Relaxed structures: MgPd3In3

In MgPd3In3, one In atom in 12 was replaced by Ga, Ag or Pb. All runs used one cell of 28 atoms, in which the atoms and the lattice relaxed.

Ga substituting for In in MgPd3In3 (R-3m), 1 in 12, relaxed in r2SCAN:
{"group": "C2/m", "cell": {"a": 15.616, "b": 9.04, "c": 9.086, "beta": 124.81}, "sites": [["Ga", "2a", 0, 0, 0], ["In", "2d", 0, 0.5, 0.5], ["In", "4e", 0.25, 0.25, 0], ["In", "4f", 0.25, 0.25, 0.5], ["In", "4i", 0.2467, 0.5, 0.2407], ["In", "8j", 0.0025, 0.2477, 0.2548], ["Mg", "2b", 0, 0.5, 0], ["Mg", "2c", 0, 0, 0.5], ["Mg", "4i", 0.2493, 0, 0.2537], ["Pd", "4i", 0.122, 0, 0.8833], ["Pd", "4i", 0.1247, 0.5, 0.3713], ["Pd", "8j", 0.1199, 0.2408, 0.1178], ["Pd", "8j", 0.1268, 0.248, 0.6287]]}

Ga substituting for In in MgPd3In3 (R-3m), 1 in 12, relaxed in PBEsol:
{"group": "C2/m", "cell": {"a": 15.527, "b": 8.991, "c": 9.031, "beta": 124.76}, "sites": [["Ga", "2a", 0, 0, 0], ["In", "2d", 0, 0.5, 0.5], ["In", "4e", 0.25, 0.25, 0], ["In", "4f", 0.25, 0.25, 0.5], ["In", "4i", 0.2465, 0.5, 0.24], ["In", "8j", 0.0025, 0.2478, 0.2551], ["Mg", "2b", 0, 0.5, 0], ["Mg", "2c", 0, 0, 0.5], ["Mg", "4i", 0.2497, 0, 0.254], ["Pd", "4i", 0.1219, 0, 0.8835], ["Pd", "4i", 0.1248, 0.5, 0.3712], ["Pd", "8j", 0.1198, 0.2408, 0.1176], ["Pd", "8j", 0.1269, 0.248, 0.6289]]}

Ag substituting for In in MgPd3In3 (R-3m), 1 in 12, relaxed in r2SCAN:
{"group": "C2/m", "cell": {"a": 15.697, "b": 9.091, "c": 9.081, "beta": 125.26}, "sites": [["Ag", "2d", 0, 0.5, 0.5], ["In", "2a", 0, 0, 0], ["In", "4e", 0.25, 0.25, 0], ["In", "4f", 0.25, 0.25, 0.5], ["In", "4i", 0.2482, 0.5, 0.2445], ["In", "8j", 0.0011, 0.2582, 0.7457], ["Mg", "2b", 0, 0.5, 0], ["Mg", "2c", 0, 0, 0.5], ["Mg", "4i", 0.2441, 0.5, 0.7455], ["Pd", "4i", 0.1248, 0, 0.8772], ["Pd", "4i", 0.1275, 0.5, 0.372], ["Pd", "8j", 0.1235, 0.2489, 0.1224], ["Pd", "8j", 0.127, 0.2448, 0.6264]]}

Ag substituting for In in MgPd3In3 (R-3m), 1 in 12, relaxed in PBEsol:
{"group": "C2/m", "cell": {"a": 15.596, "b": 9.041, "c": 9.024, "beta": 125.22}, "sites": [["Ag", "2a", 0, 0, 0], ["In", "2d", 0, 0.5, 0.5], ["In", "4e", 0.25, 0.25, 0], ["In", "4f", 0.25, 0.25, 0.5], ["In", "4i", 0.2482, 0, 0.7444], ["In", "8j", 0.0015, 0.241, 0.2461], ["Mg", "2b", 0, 0.5, 0], ["Mg", "2c", 0, 0, 0.5], ["Mg", "4i", 0.243, 0, 0.2455], ["Pd", "4i", 0.1247, 0.5, 0.3772], ["Pd", "4i", 0.1274, 0, 0.8722], ["Pd", "8j", 0.1236, 0.2513, 0.6227], ["Pd", "8j", 0.1267, 0.255, 0.1261]]}

Pb substituting for In in MgPd3In3 (R-3m), 1 in 12, relaxed in r2SCAN:
{"group": "C2/m", "cell": {"a": 15.741, "b": 9.175, "c": 9.124, "beta": 125.25}, "sites": [["In", "2d", 0, 0.5, 0.5], ["In", "4e", 0.25, 0.25, 0], ["In", "4f", 0.25, 0.25, 0.5], ["In", "4i", 0.2476, 0, 0.7427], ["In", "8j", 0.0026, 0.2552, 0.7526], ["Mg", "2b", 0, 0.5, 0], ["Mg", "2c", 0, 0, 0.5], ["Mg", "4i", 0.2495, 0.5, 0.7529], ["Pb", "2a", 0, 0, 0], ["Pd", "4i", 0.1258, 0.5, 0.3786], ["Pd", "4i", 0.1261, 0, 0.8678], ["Pd", "8j", 0.1243, 0.2513, 0.6223], ["Pd", "8j", 0.1278, 0.2561, 0.1296]]}

Pb substituting for In in MgPd3In3 (R-3m), 1 in 12, relaxed in PBEsol:
{"group": "C2/m", "cell": {"a": 15.642, "b": 9.128, "c": 9.069, "beta": 125.22}, "sites": [["In", "2d", 0, 0.5, 0.5], ["In", "4e", 0.25, 0.25, 0], ["In", "4f", 0.25, 0.25, 0.5], ["In", "4i", 0.2475, 0, 0.7426], ["In", "8j", 0.0025, 0.2548, 0.7527], ["Mg", "2b", 0, 0.5, 0], ["Mg", "2c", 0, 0, 0.5], ["Mg", "4i", 0.2494, 0.5, 0.753], ["Pb", "2a", 0, 0, 0], ["Pd", "4i", 0.1258, 0.5, 0.3785], ["Pd", "4i", 0.1261, 0, 0.8681], ["Pd", "8j", 0.1242, 0.2513, 0.6223], ["Pd", "8j", 0.1279, 0.2559, 0.1297]]}
